Magnetic moments of Ba2CuCr2P4 (Ibam)

The starting structure is that of Ba2Cu3P4 (Ibam), with the Cu on one of its sites replaced by Cr.

VASP relaxed the atoms and the lattice in PBE, with PBE PAW potentials (P, Cr_pv, Cu, Ba_sv_GW), a 520 eV cutoff, Gaussian smearing of 0.1 eV and 5×5×5 k-points along the computed cell's own vectors. The spins are collinear and spin–orbit coupling is left out, so no moment has an orbital part. An atom's moment is the part within a sphere round it, so the atoms' moments needn't add up to the cell's.

Computing times, on virtual CPUs of a shared Intel Xeon server
Method | k-points | Work | Runs | Total CPU time
PBE (VASP) | 5×5×5 | 1 cell of 18 atoms, relaxed | 5 | 11 h
A total includes any relaxation, mostly from another method's geometry, and further runs for band edges, spin states, other properties or references, whose cells and meshes can differ.

The atoms moved far, or the cell changed much in shape, as it relaxed. So its bonds may not be those of the starting structure. The PBE formation energy is against the pure elements, each relaxed by the same method, and has no fitted corrections. In a test on known compounds, such values lay typically 0.05 eV per atom from measured enthalpies, and over 0.18 in one case of ten. It doesn't show whether the crystal is stable against other compounds.

The crystal is orthorhombic (Ibam). Its 18-atom cell in fractional coordinates:
a, b, c = 8.838, 8.838, 8.838 Å; α, β, γ = 96.04°, 95.33°, 143.31°
P 0.8775 0.3915 0.2689
P 0.1225 0.6085 0.7311
P 0.6225 0.8915 0.514
P 0.3775 0.1085 0.486
P 0.6573 0.5903 0.2476
P 0.3427 0.4097 0.7524
P 0.1573 0.9097 0.0669
P 0.8427 0.0903 0.9331
Cr 0.9777 0.25 0.7277
Cr 0.5223 0.25 0.2723
Cr 0.4777 0.75 0.7277
Cr 0.0223 0.75 0.2723
Cu 0.25 0.75 0.5
Cu 0.75 0.25 0.5
Ba 0.1151 0.229 0.3441
Ba 0.8849 0.771 0.6559
Ba 0.3849 0.729 0.1139
Ba 0.6151 0.271 0.8861

Spin moments in μB, in the same order of atoms:
PBE: 0.00 0.00 0.00 0.00 0.00 0.00 0.00 0.00 0.00 0.00 0.00 0.00 0.00 0.00 0.00 0.00 0.00 0.00

Property | Method and value
Net spin moment of the 18-atom cell | PBE gives 0.00 μB
Formation energy | PBE gives −0.686 eV/atom
Volume | PBE gives 21.75 Å³ per atom

In PBE the state given has no atom with a moment of 0.1 μB or more, and no gap or one of under 0.1 eV. Its spins started with sizes of 3 μB on Cr. The crystal was first relaxed from a start with parallel spins, and two other patterns of signs were then tried at that geometry. Both ended with much the same moments as the first. An order that wasn't tried may lie lower. The relaxation kept the symmetry of the atoms and their starting spins. Any distortions of under 0.02 Å were then averaged out.